Computed properties of BaCaN4 (C2)

The starting structure is a calculated one from the Open Quantum Materials Database.

How was it computed?
The geometry is from r2SCAN (our DFT code, 500 eV cutoff) under symmetry constraints. Values from the hybrid HSE06 (our DFT code), PBEsol (our DFT code) and the machine-learned potential PET-OMat-S follow a separate relaxation.

Computing times, on virtual CPUs of a shared AMD EPYC server
Method | k-points | One run
r2SCAN (our DFT code) | 10×10×5 | 1.7 min on 1 CPU
r2SCAN (VASP) | 10×10×5 | not given
PBEsol (our DFT code) | 10×10×5 | 55 s on 1 CPU
r2SCAN+D3(BJ) (VASP) | 10×10×5 | not given
MS-PBEl (VASP) | 10×10×5 | not given
HSE06 (our DFT code) | 8×8×4 | 1.7 min on 2 CPUs
PET-OMat-S | n/a | 1 s on 1 CPU
One run is the wall time to compute the 6-atom cell from scratch, at fixed geometry with those k-points, plus any analysis of its bands, orbitals and charges, which differs between methods.

HSE06 tends to make a metal's bands too wide and its moments too large, so a GGA is often nearer to measurement. The density of states is a broadened average over interpolated bands, and can be 20% or more from the value at the Fermi level itself. The k-mesh alone can make changes of about 3% in the density of states, so its trend here is hardly resolved.

Where are the atoms?
The crystal is monoclinic (C2). Its primitive cell in extended XYZ format, in Å:
6
Lattice="1.7394 -3.5309 -0.0105 3.936 0.0191 -0.0105 -1.4168 0.8767 6.6992" pbc="T T T"
N 0.55 0.51 4.488
N 4.469 -1.915 2.19
N 3.573 -2.446 1.542
N 0.475 -0.529 5.136
Ca 2.334 -0.987 3.339
Ba 1.764 -3.491 -0.01

What is known of its stability?
At 0 K, r2SCAN finds no imaginary vibration at the zone centre.

What does the calculation predict?
Property | r2SCAN | HSE06 | PBEsol | PET-OMat-S
Formation energy (eV/atom) | −0.609 | −0.332 | −0.629 | −0.555
Volume per atom (Å³) | 15.54 | 15.66 | 15.04 | 16.14
Bulk modulus (GPa) | n/a | 51 | 61 | 51
Density of states at E_F (states/eV per atom) | 0.46 | 0.33 | 0.46 | n/a
Shear modulus (GPa) | n/a | n/a | 30 | 19
Debye temperature from elasticity (K) | n/a | n/a | 353 | 290
Highest phonon at Γ (cm⁻¹) | 1610 | n/a | 1600 | 1594

It has no band gap in r2SCAN, and the states at the Fermi level are mainly N p. It has none in HSE06 either. Local-orbital WC in the program SIESTA disagrees on the formation energy, giving −0.861 eV/atom.